Al4Ge (R-3m)

This crystal was built from B4C (R-3m) by replacing C by Ge, then replacing B by Al.

LDA: plane-wave DFT (VASP), gave the structure
HSE06: hybrid DFT (VASP), at the LDA geometry
MACE-MPA-0: machine-learned potential, relaxed for itself

Computing times, on virtual CPUs of a shared server
Method | k-points | One run
LDA (VASP) | 4×4×4 | not given
r2SCAN (GPAW) | 4×4×4 | 4.6 min on 2 CPUs
HSE06 (VASP) | 2×2×2 | not given
MACE-MPA-0 | n/a | under 1 s on 1 CPU
One run is the wall time to compute the 15-atom cell from scratch, at fixed geometry with those k-points, plus any analysis of its bands, orbitals and charges, which differs between methods.

An atom moved by 0.9 Å as the cell relaxed, so its bonds may not be those that it was built with. The HSE06 k-mesh misses a band edge, which was reached by a step of 0.08 eV along the LDA bands.

The crystal is trigonal (R-3m). Its primitive cell in POSCAR format:
Al4Ge
1.0
4.2408 2.4484 5.9165
-4.2408 2.4484 5.9165
0 -4.8969 5.9165
Al Ge
12 3
Direct
0.3044 0.8073 0.8073
0.8073 0.8073 0.3044
0.8073 0.3044 0.8073
0.6956 0.1927 0.1927
0.1927 0.1927 0.6956
0.1927 0.6956 0.1927
0.672 0.9892 0.9892
0.9892 0.9892 0.672
0.9892 0.672 0.9892
0.328 0.0108 0.0108
0.0108 0.0108 0.328
0.0108 0.328 0.0108
0.6333 0.6333 0.6333
0.3667 0.3667 0.3667
0.5 0.5 0.5

Method | Band gap (eV) | Formation energy (eV/atom) | Volume per atom (Å³) | Bulk modulus (GPa)
LDA | 0.31 | 0.303 | 24.57 | n/a
HSE06 | 0.68 | n/a | n/a | n/a
MACE-MPA-0 | n/a | 0.297 | 25.20 | 48

In LDA the gap is indirect; the valence edge is mainly Al p. Local-orbital vdW-DF2 in the program SIESTA disagrees on the formation energy, giving −0.010 eV/atom.

At 0 K, MACE-MPA-0 finds it unstable, with imaginary vibration at the zone centre (down to 43i cm⁻¹). In LDA it is unstable against its elements.